Relaxed structures: Cd2Zn4SOTe4

In Cd2Zn4SOTe4, every Zn atom was replaced by Be, Mg or Hg. Each began in the structure of Cd2Zn4SOTe4, and the atoms and the lattice relaxed within its symmetry.

Cd2Be4SOTe4 (C2), unstable to distortion according to a learned potential, relaxed in PBEsol:
{"group": "C2", "cell": {"a": 5.579, "b": 16.544, "c": 5.558, "beta": 90.53}, "sites": [["Be", "4c", 0.1785, 0.5953, 0.6798], ["Be", "4c", 0.2407, 0.9277, 0.7651], ["Cd", "4c", 0.2442, 0.2277, 0.7373], ["O", "2b", 0, 0.6399, 0.5], ["S", "2a", 0, 0.142, 0], ["Te", "2a", 0, 0.5139, 0], ["Te", "2a", 0, 0.8395, 0], ["Te", "2b", 0, 0.0126, 0.5], ["Te", "2b", 0, 0.3507, 0.5]]}

Cd2Mg4SOTe4 (C2), relaxed in PBEsol:
{"group": "C2", "cell": {"a": 6.142, "b": 17.315, "c": 6.148, "beta": 90.26}, "sites": [["Cd", "4c", 0.244, 0.7216, 0.2658], ["Mg", "4c", 0.2108, 0.6139, 0.7111], ["Mg", "4c", 0.2443, 0.92, 0.7619], ["O", "2b", 0, 0.6604, 0.5], ["S", "2a", 0, 0.1529, 0], ["Te", "2a", 0, 0.5176, 0], ["Te", "2a", 0, 0.8175, 0], ["Te", "2b", 0, 0.0156, 0.5], ["Te", "2b", 0, 0.3249, 0.5]]}

Cd2Hg4SOTe4 (C2), unstable to distortion according to a learned potential, relaxed in PBEsol:
{"group": "C2", "cell": {"a": 6.224, "b": 17.97, "c": 6.232, "beta": 90.33}, "sites": [["Cd", "4c", 0.2201, 0.726, 0.2838], ["Hg", "4c", 0.2436, 0.4152, 0.2345], ["Hg", "4c", 0.2481, 0.6053, 0.734], ["O", "2b", 0, 0.6667, 0.5], ["S", "2a", 0, 0.1754, 0], ["Te", "2a", 0, 0.5156, 0], ["Te", "2a", 0, 0.8194, 0], ["Te", "2b", 0, 0.0069, 0.5], ["Te", "2b", 0, 0.323, 0.5]]}
